Relaxed structures: ZrTaNb2N4

In strained ZrTaNb2N4, one Nb atom in 8 (site 1 of 2) was replaced by Sb or Bi. All runs used one cell of 32 atoms, in which the atoms and the lattice normal to the strained plane relaxed.

ZrTaNb2N4 (P3m1), under -2.4% of biaxial strain in the (0001) plane, relaxed in LDA (VASP) (doubtful):
{"group": "P3m1", "cell": {"a": 2.909, "c": 11.131}, "sites": [["N", "1b", "1/3", "2/3", 0.257], ["N", "1b", "1/3", "2/3", 0.5007], ["N", "1b", "1/3", "2/3", 0.749], ["N", "1b", "1/3", "2/3", 0.9932], ["Nb", "1a", 0, 0, 0.6256], ["Nb", "1c", "2/3", "1/3", 0.8742], ["Ta", "1c", "2/3", "1/3", 0.3758], ["Zr", "1a", 0, 0, 0.1246]]}

ZrTaNb2N4 (P3m1), under -2.4% of biaxial strain in the (0001) plane, relaxed in LAK (VASP):
{"group": "P3m1", "cell": {"a": 2.909, "c": 11.598}, "sites": [["N", "1b", "1/3", "2/3", 0.257], ["N", "1b", "1/3", "2/3", 0.4974], ["N", "1b", "1/3", "2/3", 0.7491], ["N", "1b", "1/3", "2/3", 0.9961], ["Nb", "1a", 0, 0, 0.6244], ["Nb", "1c", "2/3", "1/3", 0.8756], ["Ta", "1c", "2/3", "1/3", 0.3745], ["Zr", "1a", 0, 0, 0.1259]]}

Sb substituting for Nb (site 1 of 2) in ZrTaNb2N4 (P3m1), under -2.4% of biaxial strain in the (0001) plane, 1 in 8, relaxed in LDA (VASP):
{"group": "P3m1", "cell": {"a": 5.818, "c": 11.275}, "sites": [["N", "1c", "2/3", "1/3", 0.0066], ["N", "1c", "2/3", "1/3", 0.2516], ["N", "1c", "2/3", "1/3", 0.4991], ["N", "1c", "2/3", "1/3", 0.7434], ["N", "3d", 0.165, 0.3299, 0.7456], ["N", "3d", 0.1652, 0.3303, 0.0044], ["N", "3d", 0.1759, 0.3518, 0.5084], ["N", "3d", 0.1761, 0.3523, 0.2419], ["Nb", "1b", "1/3", "2/3", 0.1182], ["Nb", "3d", 0.001, 0.5005, 0.3747], ["Nb", "3d", 0.3342, 0.1671, 0.1239], ["Sb", "1a", 0, 0, 0.3732], ["Ta", "1b", "1/3", "2/3", 0.632], ["Ta", "3d", 0.3338, 0.1669, 0.6261], ["Zr", "1a", 0, 0, 0.8754], ["Zr", "3d", 0.5003, 0.0006, 0.8752]]}

Sb substituting for Nb (site 1 of 2) in ZrTaNb2N4 (P3m1), under -2.4% of biaxial strain in the (0001) plane, 1 in 8, relaxed in LAK (VASP):
{"group": "P3m1", "cell": {"a": 5.818, "c": 11.732}, "sites": [["N", "1c", "2/3", "1/3", 0.0032], ["N", "1c", "2/3", "1/3", 0.2533], ["N", "1c", "2/3", "1/3", 0.5018], ["N", "1c", "2/3", "1/3", 0.7435], ["N", "3d", 0.1655, 0.3311, 0.7453], ["N", "3d", 0.1658, 0.3316, 0.0016], ["N", "3d", 0.1727, 0.3454, 0.2432], ["N", "3d", 0.1729, 0.3458, 0.5108], ["Nb", "1b", "1/3", "2/3", 0.1181], ["Nb", "3d", 0.0004, 0.5002, 0.3768], ["Nb", "3d", 0.3339, 0.167, 0.1224], ["Sb", "1a", 0, 0, 0.3702], ["Ta", "1b", "1/3", "2/3", 0.6321], ["Ta", "3d", 0.3332, 0.1666, 0.6273], ["Zr", "1a", 0, 0, 0.874], ["Zr", "3d", 0.5002, 0.0004, 0.8738]]}

Bi substituting for Nb (site 1 of 2) in ZrTaNb2N4 (P3m1), under -2.4% of biaxial strain in the (0001) plane, 1 in 8, relaxed in LDA (VASP) (doubtful):
{"group": "P3m1", "cell": {"a": 5.818, "c": 11.313}, "sites": [["Bi", "1a", 0, 0, 0.3737], ["N", "1c", "2/3", "1/3", 0.0063], ["N", "1c", "2/3", "1/3", 0.2516], ["N", "1c", "2/3", "1/3", 0.4992], ["N", "1c", "2/3", "1/3", 0.7437], ["N", "3d", 0.1646, 0.3293, 0.7462], ["N", "3d", 0.1648, 0.3297, 0.0038], ["N", "3d", 0.1782, 0.3563, 0.5108], ["N", "3d", 0.1787, 0.3575, 0.2393], ["Nb", "1b", "1/3", "2/3", 0.1163], ["Nb", "3d", 0.0016, 0.5008, 0.3747], ["Nb", "3d", 0.3345, 0.1672, 0.1233], ["Ta", "1b", "1/3", "2/3", 0.6337], ["Ta", "3d", 0.3342, 0.1671, 0.6268], ["Zr", "1a", 0, 0, 0.8754], ["Zr", "3d", 0.5004, 0.0007, 0.8752]]}

Bi substituting for Nb (site 1 of 2) in ZrTaNb2N4 (P3m1), under -2.4% of biaxial strain in the (0001) plane, 1 in 8, relaxed in LAK (VASP):
{"group": "P3m1", "cell": {"a": 5.818, "c": 11.767}, "sites": [["Bi", "1a", 0, 0, 0.3738], ["N", "1c", "2/3", "1/3", 0.0025], ["N", "1c", "2/3", "1/3", 0.253], ["N", "1c", "2/3", "1/3", 0.5021], ["N", "1c", "2/3", "1/3", 0.7441], ["N", "3d", 0.1652, 0.3304, 0.7462], ["N", "3d", 0.1654, 0.3307, 0.0005], ["N", "3d", 0.1756, 0.3512, 0.5143], ["N", "3d", 0.1764, 0.3528, 0.239], ["Nb", "1b", "1/3", "2/3", 0.116], ["Nb", "3d", 0.0014, 0.5007, 0.376], ["Nb", "3d", 0.334, 0.167, 0.1217], ["Ta", "1b", "1/3", "2/3", 0.6339], ["Ta", "3d", 0.3338, 0.1669, 0.6283], ["Zr", "1a", 0, 0, 0.8741], ["Zr", "3d", 0.5003, 0.0006, 0.874]]}
